Mn6GaSn2Si3 (Cmmm)

Mn6GaSn2Si3 was built from Mn2AlSi (P4/mmm) by replacing Al by Ga, then replacing 66.7% of the Ga by Sn in an ordered pattern.

The DFT code relaxed the cell in PBEsol, with the DFT code's soft PAW datasets, plane waves to 420 eV, Gaussian smearing of 0.1 eV. A copy was also relaxed with the machine-learned potential MACE-MPA-0.

Computing times, on virtual CPUs of a shared AMD EPYC server
Method | k-points | One run
PBEsol | 8×8×5 | 2.1 min on 1 CPU
MACE-MPA-0 | n/a | under 1 s on 1 CPU
PBEsol+DMFT (w2dynamics) | 10×10×6 | not given
One run is the wall time to compute the 12-atom cell from scratch, at fixed geometry with those k-points, plus any analysis of its bands, orbitals and charges, which differs between methods. DMFT's k-points and times are for primitive cells, which can have fewer atoms, and one run covers its bands and all the iterations of its loop.

The formation energy's elemental references include antiferromagnetic fcc Mn. Bulk Mn6GaSn2Si3 was computed with parallel spins. At its relaxed geometry under PBEsol, the lower of two antiparallel starts ends within 15 meV per magnetic atom, so the true order is left open.

The crystal is orthorhombic (Cmmm). Its primitive cell in fractional coordinates:
a, b, c = 3.953, 6.26, 6.585 Å; α, β, γ = 90°, 90°, 108.4°
Sn 0.5067 0.0135 0
Sn 0.8266 0.6532 0
Ga 0.1667 0.3333 0
Si 0.4978 0.9956 0.5
Si 0.8355 0.671 0.5
Si 0.1667 0.3333 0.5
Mn 0.002 0.004 0.2895
Mn 0.3314 0.6627 0.2895
Mn 0.6667 0.3333 0.293
Mn 0.002 0.004 0.7105
Mn 0.3314 0.6627 0.7105
Mn 0.6667 0.3333 0.707

At 0 K, PBEsol finds it unstable, with imaginary vibration at the zone centre (down to 54i cm⁻¹).

Formation energy (eV/atom): PBEsol gives −0.089, MACE-MPA-0 gives −0.082
Spin moment per atom (μB): PBEsol gives 0.76
Volume per atom (Å³): PBEsol gives 12.88, MACE-MPA-0 gives 13.92
Bulk modulus (GPa): MACE-MPA-0 gives 83

It has no band gap in PBEsol, and the states at the Fermi level are mainly Mn d. r2SCAN in a DFT program has no result, as it relaxes the crystal to another structure. Dynamical mean-field theory (PBEsol+DMFT in w2dynamics; U = 6 eV and J = 0.76 eV on Mn d) describes the paramagnet at 600 K. Such results depend on U and J. The paramagnet is a metal whose quasiparticles are damped, so its mass enhancement is rough. It has a mass enhancement of 2.8 and unscreened d moments of up to 1.4 μB.